Relaxed structures: SiO2

In SiO2, every Si atom was replaced by C, Ge or Sn. Each began in the structure of SiO2, and the atoms and the lattice relaxed within its symmetry.

SiO2 (P6422), unstable to distortion according to a learned potential, relaxed in LDA (VASP):
{"group": "P6_422", "cell": {"a": 5.054, "c": 5.544}, "sites": [["O", "6j", 0.2079, 0.4158, 0.5], ["Si", "3c", 0, 0.5, "1/3"]]}

SiO2 (P6422), unstable to distortion according to a learned potential, relaxed in LAK (VASP):
{"group": "P6_422", "cell": {"a": 5.05, "c": 5.539}, "sites": [["O", "6j", 0.2082, 0.4165, 0.5], ["Si", "3c", 0, 0.5, "1/3"]]}

SiO2 (P6422), unstable to distortion according to a learned potential, relaxed in rev-vdW-DF2 (CP2K):
{"group": "P6_422", "cell": {"a": 5.078, "c": 5.575}, "sites": [["O", "6j", 0.2061, 0.4122, 0.5], ["Si", "3c", 0, 0.5, "1/3"]]}

CO2 (P6422), unstable to distortion according to a learned potential, relaxed in r2SCAN (VASP):
{"group": "P6_422", "cell": {"a": 4.255, "c": 4.635}, "sites": [["C", "3c", 0, 0.5, "1/3"], ["O", "6j", 0.1899, 0.3799, 0.5]]}

CO2 (P6422), unstable to distortion according to a learned potential, relaxed in LAK (VASP):
{"group": "P6_422", "cell": {"a": 4.259, "c": 4.646}, "sites": [["C", "3c", 0, 0.5, "1/3"], ["O", "6j", 0.1891, 0.3782, 0.5]]}

CO2 (P6422), unstable to distortion according to a learned potential, relaxed in rev-vdW-DF2 (CP2K):
{"group": "P6_422", "cell": {"a": 4.287, "c": 4.686}, "sites": [["C", "3c", 0, 0.5, "1/3"], ["O", "6j", 0.1872, 0.3745, 0.5]]}

GeO2 (P6422), unstable to distortion according to a learned potential, relaxed in LDA (VASP):
{"group": "P6_422", "cell": {"a": 5.335, "c": 5.875}, "sites": [["Ge", "3c", 0, 0.5, "1/3"], ["O", "6j", 0.1975, 0.395, 0.5]]}

GeO2 (P6422), unstable to distortion according to a learned potential, relaxed in LAK (VASP):
{"group": "P6_422", "cell": {"a": 5.413, "c": 5.882}, "sites": [["Ge", "3c", 0, 0.5, "1/3"], ["O", "6j", 0.2002, 0.4005, 0.5]]}

GeO2 (P6422), unstable to distortion according to a learned potential, relaxed in rev-vdW-DF2 (CP2K):
{"group": "P6_422", "cell": {"a": 5.386, "c": 5.969}, "sites": [["Ge", "3c", 0, 0.5, "1/3"], ["O", "6j", 0.1939, 0.3877, 0.5]]}

SnO2 (P6422), unstable to distortion according to a learned potential, relaxed in LDA (VASP):
{"group": "P6_422", "cell": {"a": 5.928, "c": 6.563}, "sites": [["O", "6j", 0.1973, 0.3947, 0.5], ["Sn", "3c", 0, 0.5, "1/3"]]}

SnO2 (P6422), unstable to distortion according to a learned potential, relaxed in LAK (VASP):
{"group": "P6_422", "cell": {"a": 6.005, "c": 6.68}, "sites": [["O", "6j", 0.2014, 0.4029, 0.5], ["Sn", "3c", 0, 0.5, "1/3"]]}

SnO2 (P6422), unstable to distortion according to a learned potential, relaxed in rev-vdW-DF2 (CP2K):
{"group": "P6_422", "cell": {"a": 5.982, "c": 6.682}, "sites": [["O", "6j", 0.1933, 0.3866, 0.5], ["Sn", "3c", 0, 0.5, "1/3"]]}
